Monoclinic La4PtPS2 from first principles

The starting structure is a calculated one from the Alexandria database (agm004854562).

Method
Our DFT code relaxed the cell in r2SCAN, with our DFT code's soft PAW datasets, plane waves to 500 eV, Gaussian smearing of 0.1 eV. A copy was also relaxed with the hybrid HSE06 (our DFT code), PBEsol (our DFT code) and the machine-learned potential PET-OMat-S.

Computing times, on virtual CPUs of a shared Intel Xeon server
Method | k-points | One run
r2SCAN (our DFT code) | 5×9×5 | 1.8 min on 1 CPU
r2SCAN (VASP) | 5×9×5 | not given
PBEsol (our DFT code) | 5×9×5 | 84 s on 1 CPU
r2SCAN+D3(BJ) (our DFT code) | 5×9×5 | 93 s on 1 CPU
HSE06 (our DFT code) | 4×7×4 | 91 s on 4 CPUs
PET-OMat-S | n/a | under 1 s on 1 CPU
One run is the wall time to compute the 8-atom cell from scratch, at fixed geometry with those k-points, plus any analysis of its bands, orbitals and charges, which differs between methods.

The formation energy's elemental references include orthorhombic P and the S8 molecule. HSE06 tends to make a metal's bands too wide and its moments too large, so a GGA is often nearer to measurement. The density of states is a broadened average over interpolated bands, and can be 20% or more from the value at the Fermi level itself.

Structure
{"space_group": "P2/m (No. 10)", "abc_angstrom": [7.35, 4.2, 7.361], "angles": [90, 108.95, 90], "sites": [["P", "1f", 0, 0.5, 0.5], ["S", "1e", 0.5, 0.5, 0], ["S", "1g", 0.5, 0, 0.5], ["La", "2m", 0.2473, 0, 0.7465], ["La", "2n", 0.2474, 0.5, 0.2504], ["Pt", "1a", 0, 0, 0]]}

Stability
At 0 K, PET-OMat-S finds no imaginary vibration in a supercell of 16 atoms.

Properties
Property | r2SCAN | HSE06 | PBEsol | PET-OMat-S
Formation energy (eV/atom) | −1.961 | −1.905 | −1.730 | −1.741
Volume per atom (Å³) | 26.86 | 26.57 | 25.68 | 26.75
Bulk modulus (GPa) | n/a | n/a | n/a | 72
Density of states at E_F (states/eV per atom) | 0.70 | 0.51 | 0.63 | n/a

It has no band gap in r2SCAN. It has none in HSE06 either. GAM in the program VASP disagrees on the density of states at E_F, giving 0.99 states/eV per atom.